Relaxed structures: In3Ga2As4Sb

Films of In3Ga2As4Sb with (11-20) faces were cut to different thicknesses. Each has the bulk's composition, and bare surfaces. Indices refer to the conventional cell of the ordered crystal (R3m). The in-plane lattice was held at the bulk's, and all atoms relaxed.

In3Ga2As4Sb (R3m), relaxed in r2SCAN+rVV10:
{"group": "R3m", "cell": {"a": 4.238, "c": 52.27}, "sites": [["As", "3a", 0, 0, 0.1993], ["As", "3a", 0, 0, 0.6007], ["As", "3a", 0, 0, 0.8056], ["As", "3a", 0, 0, 0.9944], ["Ga", "3a", 0, 0, 0.1525], ["Ga", "3a", 0, 0, 0.9475], ["In", "3a", 0, 0, 0.3452], ["In", "3a", 0, 0, 0.5502], ["In", "3a", 0, 0, 0.7556], ["Sb", "3a", 0, 0, 0.3989]]}

The (11-20) surface of In3Ga2As4Sb (R3m), 4.2 Å film, relaxed in r2SCAN:
20
Lattice="17.665 0.0007 0 -1.0268 7.3039 0 0 0 15.1218" pbc="T T F"
Sb 14.216 0.513 5.913
As 7.002 2.031 6.227
As -0.193 3.68 6.223
As 9.862 4.784 6.441
As 2.681 6.425 6.458
In 16.623 1.371 7.146
Ga 9.115 2.608 7.274
Ga 1.931 4.239 7.255
In 12.225 5.557 7.306
In 5.056 7.142 7.316
In 12.739 1.905 7.815
In 5.569 3.49 7.806
Ga 8.602 6.259 7.847
Ga 2.444 0.587 7.866
In 16.109 5.023 7.976
As 10.376 1.132 8.681
As 3.195 2.774 8.664
As 0.32 0.028 8.899
As 6.489 5.683 8.895
Sb 13.702 4.165 9.209

The (11-20) surface of In3Ga2As4Sb (R3m), 4.2 Å film, relaxed in PBEsol:
20
Lattice="17.5986 0.0003 0 -1.0231 7.2776 0 0 0 15.1218" pbc="T T F"
Sb 14.168 0.507 5.922
As 6.973 2.028 6.217
As -0.19 3.658 6.211
As 9.829 4.767 6.417
As 2.674 6.398 6.43
In 16.556 1.367 7.167
Ga 9.08 2.601 7.285
Ga 1.926 4.222 7.267
In 12.173 5.543 7.319
In 5.033 7.118 7.316
In 12.684 1.904 7.803
In 5.545 3.479 7.806
Ga 8.569 6.24 7.837
Ga 2.437 0.583 7.855
In 16.044 5.006 7.954
As 10.34 1.129 8.704
As 3.185 2.759 8.692
As 0.322 0.019 8.911
As 6.462 5.666 8.905
Sb 13.656 4.146 9.2

The (11-20) surface of In3Ga2As4Sb (R3m), 4.2 Å film, relaxed in r2SCAN+rVV10:
20
Lattice="17.5953 0.0024 0 -1.022 7.2699 0 0 0 15.1218" pbc="T T F"
Sb 14.162 0.508 5.908
As 6.976 2.022 6.219
As -0.194 3.661 6.213
As 9.827 4.764 6.433
As 2.669 6.4 6.45
In 16.555 1.365 7.152
Ga 9.081 2.596 7.275
Ga 1.921 4.221 7.254
In 12.18 5.532 7.312
In 5.036 7.109 7.319
In 12.691 1.897 7.81
In 5.547 3.474 7.803
Ga 8.57 6.231 7.847
Ga 2.432 0.586 7.867
In 16.044 5 7.97
As 10.338 1.13 8.688
As 3.18 2.765 8.672
As 0.317 0.026 8.908
As 6.465 5.656 8.902
Sb 13.651 4.143 9.214

The (11-20) surface of In3Ga2As4Sb (R3m), 6.4 Å film, relaxed in r2SCAN:
30
Lattice="17.665 0.0007 0 -1.0268 7.3039 0 0 0 17.2436" pbc="T T F"
Sb 13.973 0.836 5.973
As 6.833 2.238 6.239
As -0.212 3.744 6.223
As 9.607 5.001 6.426
As 2.516 6.542 6.425
In 12.15 5.574 6.741
In 16.652 1.305 6.787
In 5.042 7.119 6.864
Ga 9.089 2.673 7.014
Ga 2.029 4.208 7.004
Ga 2.801 0.21 8.622
As 10.325 1.223 8.622
In 13.021 1.501 8.622
As 3.233 2.752 8.622
In 5.897 3.121 8.622
Sb 13.738 4.223 8.622
In 16.571 4.6 8.622
As 6.425 5.718 8.622
Ga 8.894 5.982 8.622
As -0.707 7.234 8.622
Ga 9.089 2.673 10.23
Ga 2.029 4.208 10.24
In 5.042 7.119 10.38
In 16.652 1.305 10.456
In 12.15 5.574 10.503
As 9.607 5.001 10.818
As 2.516 6.542 10.819
As 6.833 2.238 11.004
As -0.212 3.744 11.02
Sb 13.973 0.836 11.27

The (11-20) surface of In3Ga2As4Sb (R3m), 6.4 Å film, relaxed in PBEsol:
30
Lattice="17.5986 0.0003 0 -1.0231 7.2776 0 0 0 17.2436" pbc="T T F"
Sb 13.914 0.84 5.988
As 6.799 2.243 6.236
As -0.217 3.738 6.219
As 9.569 4.989 6.421
As 2.493 6.523 6.417
In 16.579 1.308 6.811
In 12.107 5.559 6.771
In 5.012 7.105 6.883
Ga 9.053 2.664 7.03
Ga 2.024 4.19 7.021
Ga 2.804 0.193 8.622
As 10.29 1.205 8.622
In 12.973 1.473 8.622
As 3.232 2.727 8.622
In 5.888 3.104 8.622
Sb 13.702 4.19 8.622
In 16.529 4.569 8.622
As 6.405 5.699 8.622
Ga 8.877 5.947 8.622
As -0.702 7.202 8.622
Ga 9.053 2.664 10.214
Ga 2.024 4.19 10.222
In 16.579 1.308 10.433
In 5.012 7.105 10.361
In 12.107 5.559 10.473
As 9.569 4.989 10.823
As 2.493 6.523 10.826
As 6.799 2.243 11.008
As -0.217 3.738 11.024
Sb 13.914 0.84 11.256

The (11-20) surface of In3Ga2As4Sb (R3m), 6.4 Å film, relaxed in r2SCAN+rVV10:
30
Lattice="17.5953 0.0024 0 -1.022 7.2699 0 0 0 17.2436" pbc="T T F"
Sb 13.913 0.84 5.976
As 6.803 2.234 6.238
As -0.215 3.727 6.222
As 9.568 4.985 6.427
As 2.501 6.518 6.425
In 12.106 5.549 6.747
In 16.584 1.296 6.793
In 5.022 7.086 6.868
Ga 9.054 2.662 7.016
Ga 2.022 4.188 7.005
Ga 2.792 0.208 8.622
As 10.286 1.218 8.622
In 12.973 1.488 8.622
As 3.222 2.738 8.622
In 5.878 3.102 8.622
Sb 13.691 4.203 8.622
In 16.514 4.57 8.622
As 6.402 5.691 8.622
Ga 8.865 5.955 8.622
As -0.703 7.195 8.622
Ga 9.054 2.662 10.228
Ga 2.022 4.188 10.238
In 5.022 7.086 10.375
In 16.584 1.296 10.45
In 12.106 5.549 10.496
As 9.568 4.985 10.817
As 2.501 6.518 10.818
As 6.803 2.234 11.005
As -0.215 3.727 11.022
Sb 13.913 0.84 11.268

The (11-20) surface of In3Ga2As4Sb (R3m), 8.5 Å film, relaxed in r2SCAN:
40
Lattice="17.665 0.0007 0 -1.0268 7.3039 0 0 0 19.3653" pbc="T T F"
Sb 14.034 0.789 5.775
As 6.839 2.215 6.201
As -0.223 3.76 6.189
As 9.571 5.008 6.486
As 2.549 6.538 6.497
In 12.096 5.664 6.826
In 16.614 1.355 6.866
In 5.045 7.161 7.042
Ga 9.031 2.694 7.132
Ga 1.96 4.238 7.13
In 12.934 1.621 8.272
In 5.795 3.196 8.441
In 16.423 4.703 8.451
Ga 2.745 0.29 8.574
Ga 8.857 6.059 8.607
As 10.306 1.272 8.667
As 3.164 2.806 8.698
Sb 13.627 4.292 8.692
As 6.406 5.745 8.745
As -0.738 7.292 8.67
As 6.919 2.093 10.62
Sb 14.141 0.64 10.674
As -0.225 3.64 10.696
As 9.793 4.924 10.699
As 2.651 6.458 10.667
Ga 9.371 2.408 10.758
Ga 2.232 3.942 10.791
In 16.937 1.051 10.914
In 5.281 6.848 10.924
In 12.421 5.273 11.094
Ga 2.473 0.586 12.235
Ga 8.517 6.346 12.233
In 5.558 3.509 12.323
In 12.609 2.012 12.539
In 16.1 5.007 12.5
As 10.084 1.356 12.879
As 3.063 2.886 12.868
As 0.291 0.108 13.177
As 6.325 5.866 13.164
Sb 13.521 4.441 13.591

The (11-20) surface of In3Ga2As4Sb (R3m), 8.5 Å film, relaxed in PBEsol:
40
Lattice="17.5986 0.0003 0 -1.0231 7.2776 0 0 0 19.3653" pbc="T T F"
Sb 13.99 0.779 5.779
As 6.806 2.213 6.199
As -0.234 3.752 6.187
As 9.534 4.994 6.486
As 2.536 6.516 6.494
In 16.54 1.36 6.898
In 12.051 5.653 6.87
In 5.02 7.146 7.074
Ga 8.991 2.686 7.157
Ga 1.944 4.223 7.154
In 12.89 1.612 8.255
In 5.773 3.184 8.44
In 16.36 4.683 8.452
Ga 2.743 0.281 8.578
Ga 8.838 6.034 8.614
As 10.277 1.261 8.676
As 3.154 2.787 8.709
Sb 13.578 4.27 8.72
As -0.735 7.263 8.682
As 6.388 5.723 8.76
Sb 14.089 0.631 10.645
As 6.9 2.084 10.605
As -0.224 3.625 10.684
As 9.765 4.9 10.69
As 2.643 6.426 10.657
Ga 9.35 2.395 10.752
Ga 2.231 3.92 10.787
In 16.872 1.044 10.914
In 5.262 6.822 10.926
In 12.378 5.251 11.11
Ga 2.455 0.585 12.212
Ga 8.48 6.325 12.208
In 5.532 3.507 12.292
In 12.562 2.014 12.496
In 16.028 4.999 12.467
As 10.045 1.355 12.879
As 3.048 2.877 12.871
As 0.277 0.113 13.178
As 6.295 5.852 13.167
Sb 13.478 4.418 13.586

The (11-20) surface of In3Ga2As4Sb (R3m), 8.5 Å film, relaxed in r2SCAN+rVV10:
40
Lattice="17.5953 0.0024 0 -1.022 7.2699 0 0 0 19.3653" pbc="T T F"
Sb 13.98 0.788 5.775
As 6.81 2.207 6.199
As -0.227 3.743 6.187
As 9.531 4.993 6.49
As 2.537 6.512 6.5
In 12.051 5.64 6.842
In 16.545 1.349 6.88
Ga 8.994 2.684 7.138
Ga 1.949 4.219 7.136
In 5.027 7.128 7.055
In 12.885 1.61 8.267
In 5.772 3.179 8.438
In 16.36 4.679 8.451
Ga 2.738 0.288 8.578
Ga 8.827 6.033 8.612
As 10.268 1.268 8.671
As 3.151 2.793 8.703
Sb 13.576 4.27 8.703
As -0.733 7.256 8.678
As 6.384 5.717 8.756
As 6.895 2.082 10.609
Sb 14.087 0.635 10.662
As -0.222 3.621 10.687
As 9.757 4.903 10.694
As 2.64 6.428 10.663
Ga 9.338 2.398 10.753
Ga 2.227 3.923 10.788
In 16.871 1.044 10.915
In 5.261 6.814 10.927
In 12.374 5.245 11.098
Ga 2.46 0.584 12.23
Ga 8.483 6.319 12.227
In 5.538 3.494 12.311
In 12.562 2.005 12.523
In 16.034 4.984 12.485
As 10.042 1.358 12.875
As 3.048 2.877 12.865
As 0.284 0.108 13.178
As 6.299 5.842 13.166
Sb 13.469 4.423 13.591
